Computed properties of Y8C2BiP3 (Amm2)

This crystal was derived from Y4CSb2 (I4/mmm) by replacing 25% of the Sb by Bi in an ordered pattern, then replacing Sb by P.

Our DFT code relaxed the cell in r2SCAN, with our DFT code's soft PAW datasets, plane waves to 500 eV, Gaussian smearing of 0.1 eV. That geometry also served for the hybrid HSE06 (our DFT code). A copy was also relaxed with PBEsol (our DFT code).

Computing times, on virtual CPUs of a shared AMD EPYC server
Method | k-points | One run
r2SCAN (our DFT code) | 5×5×5 | 73 s on 1 CPU
r2SCAN (VASP) | 5×5×5 | not given
PBEsol (our DFT code) | 5×5×5 | 46 s on 1 CPU
r2SCAN+SOC (our DFT code) | 5×5×5 | 2 min on 2 CPUs
HSE06 (our DFT code) | 5×5×5 | 78 s on 8 CPUs
One run is the wall time to compute the 14-atom cell from scratch, at fixed geometry with those k-points, plus any analysis of its bands, orbitals and charges, which differs between methods.

A machine-learned potential finds that this structure, once disturbed, distorts and gains at least 58 meV per atom. The formation energy's elemental references include diamond-cubic C and orthorhombic P. HSE06 tends to make a metal's bands too wide and its moments too large, so a GGA is often nearer to measurement. The density of states is a broadened average over interpolated bands, and can be 20% or more from the value at the Fermi level itself.

data_Y8C2BiP3
_symmetry_space_group_name_H-M 'Amm2'
_symmetry_Int_Tables_number 38
_cell_length_a 6.64
_cell_length_b 6.631
_cell_length_c 14.886
_cell_angle_alpha 90
_cell_angle_beta 90
_cell_angle_gamma 90
loop_
_atom_site_label
_atom_site_fract_x
_atom_site_fract_y
_atom_site_fract_z
C1 0 0 0.9992
C2 0.5 0 0.5052
Y1 0.2423 0.2436 0.4958
Y2 0.5 0 0.3413
Y3 0 0 0.8295
Y4 0 0 0.1677
Y5 0.5 0 0.6692
Bi1 0.5 0 0.141
P1 0 0 0.6357
P2 0 0 0.3624
P3 0.5 0 0.8653

At 0 K, PBEsol finds it unstable, with imaginary vibration at the zone centre (down to 89i cm⁻¹).

Property | Method and value
Formation energy (eV/atom) | r2SCAN gives −0.936, PBEsol gives −0.814
Volume per atom (Å³) | r2SCAN gives 23.41, PBEsol gives 22.64
Density of states within 0.4 eV of E_F (states/eV per atom) | r2SCAN gives 0.65, HSE06 gives 0.59, PBEsol gives 0.67
Highest phonon at Γ (cm⁻¹) | PBEsol gives 583

It has no band gap in r2SCAN, and the states at the Fermi level are mainly Y d. It has none in HSE06 either.